Crystal record: K3MgMn2F9 (P4/mmm)

The starting structure is that of K3MgCu2F9 (P4/mmm), with Cu replaced by Mn.

VASP relaxed the atoms and the lattice in PBE+U, with PBE PAW potentials (F, Mg, K_sv, Mn_pv), a 520 eV cutoff, Gaussian smearing of 0.05 eV, U = 3.9 eV on Mn d and 6×6×2 k-points along the computed cell's own vectors. r2SCAN was run once at that geometry, with no U, from the same starting spins. The spins are collinear and spin–orbit coupling is left out, so no moment has an orbital part. An atom's moment is the part within a sphere round it, so the atoms' moments needn't add up to the cell's. In a test, such moments on V to Ni lay typically 0.2 to 0.4 μB from measured ordered moments. In a test, a search of spin orders like the one below ended with antiparallel spins for three in four known antiferromagnets, and with parallel ones for seven in eight ferromagnets.

Computing times, on virtual CPUs of a shared Intel Xeon server
Method | k-points | Work | Runs | Total CPU time
PBE+U (VASP) | 6×6×2 | 1 cell of 15 atoms, relaxed | 5 | 60 min
r2SCAN (VASP) | 6×6×2 | 1 cell of 15 atoms, fixed geometry | 1 | 35 min
A total includes any relaxation, mostly from another method's geometry, and further runs for band edges, spin states, other properties or references, whose cells and meshes can differ.

The PBE+U formation energy is against the pure elements, each relaxed by the same method but with no U on Mn. It includes the fitted corrections of Wang et al. (2021) that the Materials Project uses: −0.462 eV for each F and −1.668 eV for each Mn. In a test on known compounds, such values lay typically 0.05 eV per atom from measured enthalpies, and over 0.18 in one case of ten. It doesn't show whether the crystal is stable against other compounds.

The crystal is tetragonal (P4/mmm). Its 15-atom cell in POSCAR format:
K3MgMn2F9
1.0
4.2009 0 0
0 4.2009 0
0 0 12.5686
F Mg K Mn
9 1 3 2
Direct
0.5 0 0
0.5 0 0.3293
0.5 0 0.6707
0.5 0.5 0.8431
0.5 0.5 0.1569
0.5 0.5 0.5
0 0.5 0
0 0.5 0.3293
0 0.5 0.6707
0.5 0.5 0
0 0 0.8401
0 0 0.1599
0 0 0.5
0.5 0.5 0.3288
0.5 0.5 0.6712

Spin moments in μB, in the same order of atoms:
PBE+U: 0.00 0.04 −0.04 −0.02 0.02 0.00 0.00 0.04 −0.04 0.00 0.00 0.00 0.00 4.68 −4.68
r2SCAN: 0.00 0.06 −0.06 −0.03 0.03 0.00 0.00 0.06 −0.06 0.00 0.00 0.00 0.00 4.62 −4.62

Net spin moment of the 15-atom cell: PBE+U gives 0.00 μB, r2SCAN gives 0.00 μB
Formation energy: PBE+U gives −3.205 eV/atom
Volume: PBE+U gives 14.79 Å³ per atom

In PBE+U the state given has antiparallel spins that cancel, and a gap at the computed k-points. Its spins started with sizes of 5 μB on Mn. The crystal was first relaxed from a start with parallel spins, and one other pattern of signs was then tried at that geometry. That lay 4 meV per atom of Mn below the first state, so it was relaxed in its turn and is the one given. The first had parallel spins, with a net moment of 10.00 μB for this cell. So small a difference leaves the true order open. The relaxation kept the symmetry of the atoms and their starting spins. Any distortions of under 0.02 Å were then averaged out.